Relaxed structures: Y2TaNbSi2

In Y2TaNbSi2, every Si atom was replaced by Sn or Pb. Each began in the structure of Y2TaNbSi2, and the atoms and the lattice relaxed within its symmetry.

Y2TaNbSi2 (P-4m2), relaxed in PBEsol (our DFT code):
{"group": "P-4m2", "cell": {"a": 3.964, "c": 7.69}, "sites": [["Nb", "1b", 0.5, 0.5, 0], ["Si", "2g", 0, 0.5, 0.7604], ["Ta", "1a", 0, 0, 0], ["Y", "2g", 0, 0.5, 0.3531]]}

Y2TaNbSi2 (P-4m2), relaxed in rev-vdW-DF2 (VASP):
{"group": "P-4m2", "cell": {"a": 3.989, "c": 7.706}, "sites": [["Nb", "1b", 0.5, 0.5, 0], ["Si", "2g", 0, 0.5, 0.7587], ["Ta", "1a", 0, 0, 0], ["Y", "2g", 0, 0.5, 0.3529]]}

Y2TaNbSi2 (P-4m2), relaxed in SCAN (VASP):
{"group": "P-4m2", "cell": {"a": 4.004, "c": 7.722}, "sites": [["Nb", "1b", 0.5, 0.5, 0], ["Si", "2g", 0, 0.5, 0.7606], ["Ta", "1a", 0, 0, 0], ["Y", "2g", 0, 0.5, 0.3513]]}

Y2TaNbSi2 (P-4m2), relaxed in MS1 (VASP):
{"group": "P-4m2", "cell": {"a": 4.004, "c": 7.748}, "sites": [["Nb", "1b", 0.5, 0.5, 0], ["Si", "2g", 0, 0.5, 0.7623], ["Ta", "1a", 0, 0, 0], ["Y", "2g", 0, 0.5, 0.3506]]}

Y2TaNbSi2 (P-4m2), relaxed in HSE03 (our DFT code):
{"group": "P-4m2", "cell": {"a": 4.005, "c": 7.731}, "sites": [["Nb", "1b", 0.5, 0.5, 0], ["Si", "2g", 0, 0.5, 0.7624], ["Ta", "1a", 0, 0, 0], ["Y", "2g", 0, 0.5, 0.3505]]}

Y2TaNbSi2 (P-4m2), relaxed in HSE06 (our DFT code):
{"group": "P-4m2", "cell": {"a": 4.006, "c": 7.721}, "sites": [["Nb", "1b", 0.5, 0.5, 0], ["Si", "2g", 0, 0.5, 0.7624], ["Ta", "1a", 0, 0, 0], ["Y", "2g", 0, 0.5, 0.3501]]}

Y2TaNbSn2 (P-4m2), relaxed in PBEsol (our DFT code):
{"group": "P-4m2", "cell": {"a": 4.158, "c": 8.024}, "sites": [["Nb", "1b", 0.5, 0.5, 0], ["Sn", "2g", 0, 0.5, 0.7459], ["Ta", "1a", 0, 0, 0], ["Y", "2g", 0, 0.5, 0.3468]]}

Y2TaNbSn2 (P-4m2), relaxed in SCAN (VASP):
{"group": "P-4m2", "cell": {"a": 4.178, "c": 8.11}, "sites": [["Nb", "1b", 0.5, 0.5, 0], ["Sn", "2g", 0, 0.5, 0.7474], ["Ta", "1a", 0, 0, 0], ["Y", "2g", 0, 0.5, 0.3476]]}

Y2TaNbSn2 (P-4m2), relaxed in HSE03 (our DFT code):
{"group": "P-4m2", "cell": {"a": 4.207, "c": 8.065}, "sites": [["Nb", "1b", 0.5, 0.5, 0], ["Sn", "2g", 0, 0.5, 0.7477], ["Ta", "1a", 0, 0, 0], ["Y", "2g", 0, 0.5, 0.344]]}

Y2TaNbSn2 (P-4m2), relaxed in HSE06 (our DFT code):
{"group": "P-4m2", "cell": {"a": 4.206, "c": 8.055}, "sites": [["Nb", "1b", 0.5, 0.5, 0], ["Sn", "2g", 0, 0.5, 0.7477], ["Ta", "1a", 0, 0, 0], ["Y", "2g", 0, 0.5, 0.3436]]}

Y2TaNbPb2 (P-4m2), relaxed in PBEsol (our DFT code):
{"group": "P-4m2", "cell": {"a": 4.196, "c": 8.089}, "sites": [["Nb", "1b", 0.5, 0.5, 0], ["Pb", "2g", 0, 0.5, 0.7404], ["Ta", "1a", 0, 0, 0], ["Y", "2g", 0, 0.5, 0.3438]]}

Y2TaNbPb2 (P-4m2), relaxed in rev-vdW-DF2 (VASP):
{"group": "P-4m2", "cell": {"a": 4.224, "c": 8.115}, "sites": [["Nb", "1b", 0.5, 0.5, 0], ["Pb", "2g", 0, 0.5, 0.7387], ["Ta", "1a", 0, 0, 0], ["Y", "2g", 0, 0.5, 0.3426]]}

Y2TaNbPb2 (P-4m2), relaxed in SCAN (VASP):
{"group": "P-4m2", "cell": {"a": 4.214, "c": 8.169}, "sites": [["Nb", "1b", 0.5, 0.5, 0], ["Pb", "2g", 0, 0.5, 0.7413], ["Ta", "1a", 0, 0, 0], ["Y", "2g", 0, 0.5, 0.344]]}

Y2TaNbPb2 (P-4m2), relaxed in MS1 (VASP):
{"group": "P-4m2", "cell": {"a": 4.221, "c": 8.166}, "sites": [["Nb", "1b", 0.5, 0.5, 0], ["Pb", "2g", 0, 0.5, 0.7433], ["Ta", "1a", 0, 0, 0], ["Y", "2g", 0, 0.5, 0.3445]]}

Y2TaNbPb2 (P-4m2), relaxed in HSE03 (our DFT code):
{"group": "P-4m2", "cell": {"a": 4.238, "c": 8.14}, "sites": [["Nb", "1b", 0.5, 0.5, 0], ["Pb", "2g", 0, 0.5, 0.7422], ["Ta", "1a", 0, 0, 0], ["Y", "2g", 0, 0.5, 0.3418]]}

Y2TaNbPb2 (P-4m2), relaxed in HSE06 (our DFT code):
{"group": "P-4m2", "cell": {"a": 4.236, "c": 8.131}, "sites": [["Nb", "1b", 0.5, 0.5, 0], ["Pb", "2g", 0, 0.5, 0.7423], ["Ta", "1a", 0, 0, 0], ["Y", "2g", 0, 0.5, 0.3415]]}
